Relaxed structures: ZrC

In ZrC, one C atom in 16 was replaced by F, Ge or Br. All runs used one cell of 32 atoms, in which the atoms and the lattice relaxed.

F substituting for C in ZrC (Fm-3m), 1 in 16, relaxed in r2SCAN:
{"group": "Im-3m", "cell": {"a": 9.436}, "sites": [["C", "6b", 0, 0, 0.5], ["C", "24h", 0, 0.2485, 0.2485], ["F", "2a", 0, 0, 0], ["Zr", "8c", 0.25, 0.25, 0.25], ["Zr", "12d", 0, 0.25, 0.5], ["Zr", "12e", 0, 0, 0.2628]]}

F substituting for C in ZrC (Fm-3m), 1 in 16, relaxed in PBEsol:
{"group": "Im-3m", "cell": {"a": 9.352}, "sites": [["C", "6b", 0, 0, 0.5], ["C", "24h", 0, 0.2486, 0.2486], ["F", "2a", 0, 0, 0], ["Zr", "8c", 0.25, 0.25, 0.25], ["Zr", "12d", 0, 0.25, 0.5], ["Zr", "12e", 0, 0, 0.262]]}

F substituting for C in ZrC (Fm-3m), 1 in 16, relaxed in r2SCAN+SOC:
{"group": "Im-3m", "cell": {"a": 9.435}, "sites": [["C", "6b", 0, 0, 0.5], ["C", "24h", 0, 0.2484, 0.2484], ["F", "2a", 0, 0, 0], ["Zr", "8c", 0.25, 0.25, 0.25], ["Zr", "12d", 0, 0.25, 0.5], ["Zr", "12e", 0, 0, 0.2628]]}

F substituting for C in ZrC (Fm-3m), 1 in 16, relaxed in HSE06:
{"group": "Im-3m", "cell": {"a": 9.393}, "sites": [["C", "6b", 0, 0, 0.5], ["C", "24h", 0, 0.2484, 0.2484], ["F", "2a", 0, 0, 0], ["Zr", "8c", 0.25, 0.25, 0.25], ["Zr", "12d", 0, 0.25, 0.5], ["Zr", "12e", 0, 0, 0.2629]]}

Ge substituting for C in ZrC (Fm-3m), 1 in 16, relaxed in r2SCAN:
{"group": "Im-3m", "cell": {"a": 9.523}, "sites": [["C", "6b", 0, 0, 0.5], ["C", "24h", 0, 0.2514, 0.2514], ["Ge", "2a", 0, 0, 0], ["Zr", "8c", 0.25, 0.25, 0.25], ["Zr", "12d", 0, 0.25, 0.5], ["Zr", "12e", 0, 0, 0.2651]]}

Ge substituting for C in ZrC (Fm-3m), 1 in 16, relaxed in PBEsol:
{"group": "Im-3m", "cell": {"a": 9.436}, "sites": [["C", "6b", 0, 0, 0.5], ["C", "24h", 0, 0.2511, 0.2511], ["Ge", "2a", 0, 0, 0], ["Zr", "8c", 0.25, 0.25, 0.25], ["Zr", "12d", 0, 0.25, 0.5], ["Zr", "12e", 0, 0, 0.2654]]}

Ge substituting for C in ZrC (Fm-3m), 1 in 16, relaxed in r2SCAN+SOC:
{"group": "Im-3m", "cell": {"a": 9.523}, "sites": [["C", "6b", 0, 0, 0.5], ["C", "24h", 0, 0.2515, 0.2515], ["Ge", "2a", 0, 0, 0], ["Zr", "8c", 0.25, 0.25, 0.25], ["Zr", "12d", 0, 0.25, 0.5], ["Zr", "12e", 0, 0, 0.265]]}

Ge substituting for C in ZrC (Fm-3m), 1 in 16, relaxed in HSE06:
{"group": "Im-3m", "cell": {"a": 9.481}, "sites": [["C", "6b", 0, 0, 0.5], ["C", "24h", 0, 0.2514, 0.2514], ["Ge", "2a", 0, 0, 0], ["Zr", "8c", 0.25, 0.25, 0.25], ["Zr", "12d", 0, 0.25, 0.5], ["Zr", "12e", 0, 0, 0.2653]]}

Br substituting for C in ZrC (Fm-3m), 1 in 16, relaxed in r2SCAN:
{"group": "Im-3m", "cell": {"a": 9.533}, "sites": [["Br", "2a", 0, 0, 0], ["C", "6b", 0, 0, 0.5], ["C", "24h", 0, 0.2499, 0.2499], ["Zr", "8c", 0.25, 0.25, 0.25], ["Zr", "12d", 0, 0.25, 0.5], ["Zr", "12e", 0, 0, 0.2708]]}

Br substituting for C in ZrC (Fm-3m), 1 in 16, relaxed in PBEsol:
{"group": "Im-3m", "cell": {"a": 9.446}, "sites": [["Br", "2a", 0, 0, 0], ["C", "6b", 0, 0, 0.5], ["C", "24h", 0, 0.2499, 0.2499], ["Zr", "8c", 0.25, 0.25, 0.25], ["Zr", "12d", 0, 0.25, 0.5], ["Zr", "12e", 0, 0, 0.2698]]}

Br substituting for C in ZrC (Fm-3m), 1 in 16, relaxed in r2SCAN+SOC:
{"group": "Im-3m", "cell": {"a": 9.532}, "sites": [["Br", "2a", 0, 0, 0], ["C", "6b", 0, 0, 0.5], ["C", "24h", 0, 0.2498, 0.2498], ["Zr", "8c", 0.25, 0.25, 0.25], ["Zr", "12d", 0, 0.25, 0.5], ["Zr", "12e", 0, 0, 0.2708]]}

Br substituting for C in ZrC (Fm-3m), 1 in 16, relaxed in HSE06:
{"group": "Im-3m", "cell": {"a": 9.487}, "sites": [["Br", "2a", 0, 0, 0], ["C", "6b", 0, 0, 0.5], ["C", "24h", 0, 0.2498, 0.2498], ["Zr", "8c", 0.25, 0.25, 0.25], ["Zr", "12d", 0, 0.25, 0.5], ["Zr", "12e", 0, 0, 0.2705]]}
